Relaxed structures: Cd4Hg3S5Se2

In Cd4Hg3S5Se2, one S atom in 15 (site 4 of 5) was replaced by P or As. All runs used one cell of 42 atoms, in which the atoms and the lattice relaxed.

Cd4Hg3S5Se2 (Cm), relaxed in r2SCAN:
{"group": "Cm", "cell": {"a": 7.315, "b": 4.224, "c": 24.243, "beta": 95.78}, "sites": [["Cd", "2a", 0.0722, 0.5, 0.7166], ["Cd", "2a", 0.1419, 0, 0.4258], ["Cd", "2a", 0.2155, 0.5, 0.1466], ["Cd", "2a", 0.2851, 0, 0.8553], ["Hg", "2a", 0.3588, 0.5, 0.5765], ["Hg", "2a", 0.4286, 0, 0.2857], ["Hg", "2a", 0.498, 0.5, 0.9938], ["S", "2a", 0.037, 0.5, 0.611], ["S", "2a", 0.1068, 0, 0.3203], ["S", "2a", 0.2498, 0, 0.7495], ["S", "2a", 0.393, 0, 0.179], ["S", "2a", 0.4626, 0.5, 0.8878], ["Se", "2a", 0.1788, 0.5, 0.0363], ["Se", "2a", 0.3219, 0.5, 0.4657]]}

Cd4Hg3S5Se2 (Cm), relaxed in PBEsol:
{"group": "Cm", "cell": {"a": 7.25, "b": 4.186, "c": 24.046, "beta": 95.78}, "sites": [["Cd", "2a", 0.0721, 0.5, 0.7164], ["Cd", "2a", 0.1419, 0, 0.4256], ["Cd", "2a", 0.2156, 0.5, 0.147], ["Cd", "2a", 0.2849, 0, 0.855], ["Hg", "2a", 0.3589, 0.5, 0.5767], ["Hg", "2a", 0.4287, 0, 0.2861], ["Hg", "2a", 0.4979, 0.5, 0.9935], ["S", "2a", 0.0369, 0.5, 0.6108], ["S", "2a", 0.1067, 0, 0.3202], ["S", "2a", 0.2498, 0, 0.7494], ["S", "2a", 0.393, 0, 0.1792], ["S", "2a", 0.4626, 0.5, 0.8879], ["Se", "2a", 0.1788, 0.5, 0.0364], ["Se", "2a", 0.322, 0.5, 0.4659]]}

P substituting for S (site 4 of 5) in Cd4Hg3S5Se2 (Cm), 1 in 15, relaxed in r2SCAN:
42
Lattice="0.0002 7.3023 -0.0009 6.3241 -3.6509 -0.0009 -2.1027 -1.214 -24.1613" pbc="T T T"
Se 0.002 0.001 -23.281
Se 4.22 0.008 -23.282
Se 2.117 3.651 -23.282
Cd -0.006 -0.004 -20.589
Cd 4.223 0.021 -20.59
Cd 2.129 3.647 -20.59
S 4.223 -2.413 -19.844
S 2.101 1.213 -19.842
S 0.022 4.864 -19.844
Hg 4.221 -2.584 -17.212
Hg 2.238 1.292 -17.206
Hg -0.128 4.948 -17.212
S 2.112 -1.216 -16.505
S 0.003 2.437 -16.505
P 4.219 2.436 -16.324
Cd 2.11 -1.217 -13.968
Cd 0.002 2.436 -13.968
Cd 4.217 2.435 -13.811
Se 0.033 0.019 -12.909
Se 4.218 -0.035 -12.907
Se 2.079 3.67 -12.907
Hg 0.026 0.015 -10.25
Hg 4.218 -0.027 -10.248
Hg 2.086 3.666 -10.248
S 4.218 -2.452 -9.398
S 2.125 1.227 -9.398
S -0.014 4.879 -9.398
Cd 4.218 -2.436 -6.855
Cd 2.111 1.219 -6.855
Cd -0.001 4.871 -6.855
S 2.11 -1.217 -6.052
S 0.001 2.435 -6.052
S 4.217 2.435 -6.045
Cd 2.112 -1.218 -3.503
Cd 0.001 2.438 -3.503
Cd 4.215 2.433 -3.497
S 0.002 0.001 -2.713
S 4.218 0 -2.702
S 2.109 3.653 -2.702
Hg 0 0 -0.162
Hg 4.215 -0.002 -0.145
Hg 2.106 3.651 -0.145

P substituting for S (site 4 of 5) in Cd4Hg3S5Se2 (Cm), 1 in 15, relaxed in PBEsol:
42
Lattice="0.0008 7.2365 -0.0005 6.2674 -3.6176 -0.0005 -2.0863 -1.2045 -23.9518" pbc="T T T"
Se 0 0 -23.078
Se 4.18 0.006 -23.078
Se 2.095 3.617 -23.078
Cd -0.011 -0.006 -20.41
Cd 4.181 0.018 -20.411
Cd 2.106 3.611 -20.411
S 4.181 -2.394 -19.665
S 2.078 1.199 -19.664
S 0.017 4.817 -19.665
Hg 4.182 -2.542 -17.061
Hg 2.205 1.273 -17.059
Hg -0.111 4.893 -17.061
S 2.092 -1.205 -16.358
S 0.002 2.414 -16.358
P 4.181 2.414 -16.194
Cd 2.092 -1.205 -13.846
Cd 0.002 2.414 -13.846
Cd 4.181 2.414 -13.708
Se 0.03 0.017 -12.792
Se 4.181 -0.03 -12.791
Se 2.064 3.636 -12.791
Hg 0.021 0.012 -10.155
Hg 4.181 -0.021 -10.154
Hg 2.072 3.631 -10.154
S 4.18 -2.427 -9.317
S 2.105 1.215 -9.317
S -0.012 4.834 -9.317
Cd 4.179 -2.414 -6.796
Cd 2.092 1.208 -6.795
Cd -0.001 4.826 -6.796
S 2.09 -1.206 -6.002
S 0.001 2.413 -6.002
S 4.179 2.413 -5.995
Cd 2.092 -1.207 -3.475
Cd 0.001 2.415 -3.475
Cd 4.177 2.411 -3.47
S 0.001 0.001 -2.689
S 4.179 0 -2.679
S 2.089 3.619 -2.679
Hg 0 0 -0.162
Hg 4.178 -0.001 -0.147
Hg 2.088 3.619 -0.147

As substituting for S (site 4 of 5) in Cd4Hg3S5Se2 (Cm), 1 in 15, relaxed in r2SCAN:
42
Lattice="0.0006 7.3135 -0.0005 6.3339 -3.6562 -0.0005 -2.1086 -1.2174 -24.216" pbc="T T T"
Se -0.002 -0.001 -23.357
Se 4.224 0.009 -23.357
Se 2.12 3.654 -23.357
Cd -0.013 -0.007 -20.674
Cd 4.226 0.023 -20.674
Cd 2.133 3.649 -20.674
S 4.226 -2.415 -19.919
S 2.097 1.211 -19.917
S 0.022 4.867 -19.919
Hg 4.226 -2.529 -17.307
Hg 2.19 1.265 -17.303
Hg -0.077 4.925 -17.307
S 2.114 -1.219 -16.529
S 0.001 2.44 -16.529
As 4.224 2.439 -16.314
Cd 2.113 -1.219 -13.987
Cd 0.001 2.439 -13.987
Cd 4.223 2.438 -13.712
Se 4.224 -0.056 -12.905
Se 0.05 0.029 -12.907
Se 2.063 3.686 -12.905
Hg 0.038 0.022 -10.242
Hg 4.224 -0.041 -10.24
Hg 2.076 3.679 -10.24
S 4.224 -2.465 -9.401
S 2.137 1.234 -9.401
S -0.023 4.891 -9.401
Cd 4.224 -2.441 -6.856
Cd 2.115 1.221 -6.856
Cd -0.002 4.879 -6.856
S 2.113 -1.219 -6.064
S 0.001 2.439 -6.064
S 4.223 2.438 -6.051
Cd 2.116 -1.221 -3.512
Cd 0.001 2.443 -3.512
Cd 4.219 2.436 -3.502
S 0.002 0.001 -2.732
S 4.223 -0.001 -2.716
S 2.111 3.658 -2.716
Hg 0.002 0.001 -0.182
Hg 4.223 -0.002 -0.155
Hg 2.109 3.658 -0.155

As substituting for S (site 4 of 5) in Cd4Hg3S5Se2 (Cm), 1 in 15, relaxed in PBEsol:
42
Lattice="0.0009 7.2491 -0.0004 6.2783 -3.6238 -0.0004 -2.0907 -1.2071 -24.0082" pbc="T T T"
Se -0.002 -0.001 -23.155
Se 4.186 0.008 -23.156
Se 2.1 3.621 -23.156
Cd -0.014 -0.008 -20.496
Cd 4.187 0.021 -20.496
Cd 2.112 3.616 -20.496
S 4.187 -2.394 -19.745
S 2.077 1.199 -19.743
S 0.02 4.824 -19.745
Hg 4.189 -2.486 -17.158
Hg 2.155 1.244 -17.155
Hg -0.059 4.871 -17.158
S 2.095 -1.208 -16.384
S 0.001 2.418 -16.384
As 4.187 2.418 -16.187
Cd 2.095 -1.207 -13.866
Cd 0.002 2.418 -13.866
Cd 4.187 2.418 -13.61
Se 4.187 -0.053 -12.791
Se 0.048 0.028 -12.792
Se 2.048 3.653 -12.791
Hg 0.031 0.018 -10.148
Hg 4.187 -0.033 -10.147
Hg 2.065 3.643 -10.147
S 4.187 -2.44 -9.321
S 2.115 1.221 -9.321
S -0.019 4.846 -9.321
Cd 4.187 -2.419 -6.797
Cd 2.096 1.21 -6.796
Cd -0.002 4.835 -6.797
S 2.094 -1.208 -6.013
S 0.001 2.417 -6.013
S 4.186 2.417 -6.002
Cd 2.097 -1.21 -3.484
Cd 0.001 2.421 -3.484
Cd 4.183 2.415 -3.474
S 0.001 0.001 -2.708
S 4.186 -0.001 -2.693
S 2.092 3.626 -2.693
Hg 0.001 0.001 -0.181
Hg 4.185 -0.002 -0.157
Hg 2.091 3.625 -0.157
